AuNi4In (P-6m2)

AuNi4In was built from PdNi4In (P-6m2; itself made from Ni2In by substitution) by replacing Pd by Au.

VASP relaxed the cell in PBEsol, with PBE PAW potentials (Ni, In_d, Au), a 500 eV cutoff, Gaussian smearing of 0.1 eV. That geometry also served for r2SCAN (GPAW). A copy was also relaxed with the machine-learned potential SevenNet-l3i5.

Computing times, on virtual CPUs of a shared Intel Xeon server
Method | k-points | One run
PBEsol (VASP) | 11×11×8 | not given
r2SCAN (GPAW) | 11×11×8 | 2.8 min on 8 CPUs
MS-B86bl (VASP) | 11×11×8 | not given
SevenNet-l3i5 | n/a | under 1 s on 1 CPU
PBEsol+DMFT (w2dynamics) | 16×16×12 | not given
One run is the wall time to compute the 6-atom cell from scratch, at fixed geometry with those k-points, plus any analysis of its bands, orbitals and charges, which differs between methods. DMFT's k-points and times are for primitive cells, which can have fewer atoms, and one run covers its bands and all the iterations of its loop.

A machine-learned potential finds that this structure, once disturbed, distorts and gains at least 78 meV per atom. The properties listed below are for a state with no moment on Ni. The density of states is a broadened average over interpolated bands, and can be 20% or more from the value at the Fermi level itself.

The crystal is hexagonal (P-6m2). Its primitive cell in JSON:
{"lattice_angstrom": [[4.2428, 0.0, 0.0], [-2.1214, 3.6744, 0.0], [0.0, 0.0, 5.0496]], "species": ["Ni", "Ni", "Ni", "Ni", "Au", "In"], "fractional": [[0.0, 0.0, 0.2441], [0.0, 0.0, 0.7559], [0.6667, 0.3333, 0.5], [0.3333, 0.6667, 0.0], [0.6667, 0.3333, 0.0], [0.3333, 0.6667, 0.5]]}

Property | PBEsol | SevenNet-l3i5 | r2SCAN
Formation energy (eV/atom) | 0.059 | 0.057 | n/a
Volume per atom (Å³) | 13.12 | 13.65 | n/a
Density of states at E_F (states/eV per atom) | 1.01 | n/a | 0.91

It has no band gap in PBEsol, and the states at the Fermi level are mainly Ni d. Dynamical mean-field theory (PBEsol+DMFT in w2dynamics; U = 8.5 eV and J = 0.93 eV on Ni d) describes the paramagnet at 600 K. Such results depend on U and J. The paramagnet is a Fermi liquid. It has a mass enhancement of 1.9 and no large unscreened d moment.

At 0 K, SevenNet-l3i5 finds it unstable, with imaginary vibration at the zone centre (down to 63i cm⁻¹). In PBEsol it is unstable against its elements.